Relaxed structures: SrPdF5

The amount of Au in SrPdF5 was varied, by putting it in place of one Pd atom in cells of 42 and 28 atoms. In each cell the atoms and the lattice relaxed.

SrPdF5 (C2/c), relaxed in PBEsol:
{"group": "C2/c", "cell": {"a": 9.512, "b": 6.511, "c": 8.407, "beta": 116.25}, "sites": [["F", "4e", 0, 0.0634, 0.75], ["F", "8f", 0.0072, 0.3003, 0.4788], ["F", "8f", 0.2259, 0.0128, 0.114], ["Pd", "4a", 0, 0, 0], ["Sr", "4e", 0, 0.453, 0.75]]}

SrPdF5 (C2/c), relaxed in r2SCAN:
{"group": "C2/c", "cell": {"a": 9.559, "b": 6.543, "c": 8.415, "beta": 116.2}, "sites": [["F", "4e", 0, 0.0618, 0.75], ["F", "8f", 0.0082, 0.2996, 0.4787], ["F", "8f", 0.2251, 0.0143, 0.1139], ["Pd", "4a", 0, 0, 0], ["Sr", "4e", 0, 0.4531, 0.75]]}

Au substituting for Pd in SrPdF5 (C2/c), 16.7% Au, spin-polarized, relaxed in PBEsol:
{"group": "P-1", "cell": {"a": 8.463, "b": 9.521, "c": 10.918, "alpha": 106.04, "beta": 99.75, "gamma": 116.25}, "sites": [["Au", "1d", 0.5, 0, 0], ["F", "2i", 0.0399, 0.4376, 0.3255], ["F", "2i", 0.0925, 0.5732, 0.1334], ["F", "2i", 0.1074, 0.3492, 0.7103], ["F", "2i", 0.1117, 0.2239, 0.993], ["F", "2i", 0.1552, 0.1123, 0.2169], ["F", "2i", 0.1783, 0.9595, 0.9288], ["F", "2i", 0.2175, 0.2269, 0.4779], ["F", "2i", 0.2325, 0.7611, 0.5308], ["F", "2i", 0.2425, 0.1162, 0.6842], ["F", "2i", 0.2882, 0.8969, 0.3403], ["F", "2i", 0.3873, 0.7726, 0.9967], ["F", "2i", 0.4131, 0.9033, 0.8023], ["F", "2i", 0.4289, 0.6785, 0.3681], ["F", "2i", 0.4379, 0.5563, 0.6614], ["F", "2i", 0.4672, 0.4465, 0.8706], ["Pd", "1a", 0, 0, 0], ["Pd", "2i", 0.1628, 0.6669, 0.3322], ["Pd", "2i", 0.3417, 0.3368, 0.6739], ["Sr", "2i", 0.0696, 0.8418, 0.6852], ["Sr", "2i", 0.23, 0.4787, 0.9676], ["Sr", "2i", 0.4424, 0.1858, 0.3715]]}

Au substituting for Pd in SrPdF5 (C2/c), 25% Au, spin-polarized, relaxed in PBEsol:
{"group": "P-1", "cell": {"a": 6.541, "b": 8.307, "c": 9.569, "alpha": 83.37, "beta": 89.1, "gamma": 68.59}, "sites": [["Au", "1c", 0, 0.5, 0], ["F", "2i", 0.0436, 0.396, 0.8236], ["F", "2i", 0.0542, 0.9843, 0.7631], ["F", "2i", 0.1998, 0.1025, 0.4202], ["F", "2i", 0.2099, 0.4779, 0.5082], ["F", "2i", 0.2402, 0.2122, 0.1375], ["F", "2i", 0.2987, 0.5121, 0.9912], ["F", "2i", 0.3047, 0.7576, 0.3712], ["F", "2i", 0.3221, 0.8706, 0.0869], ["F", "2i", 0.4193, 0.0414, 0.7305], ["F", "2i", 0.4372, 0.6159, 0.669], ["Pd", "1h", 0.5, 0.5, 0.5], ["Pd", "2i", 0.2633, 0.9864, 0.2535], ["Sr", "2i", 0.0763, 0.2524, 0.6184], ["Sr", "2i", 0.4047, 0.7614, 0.8672]]}
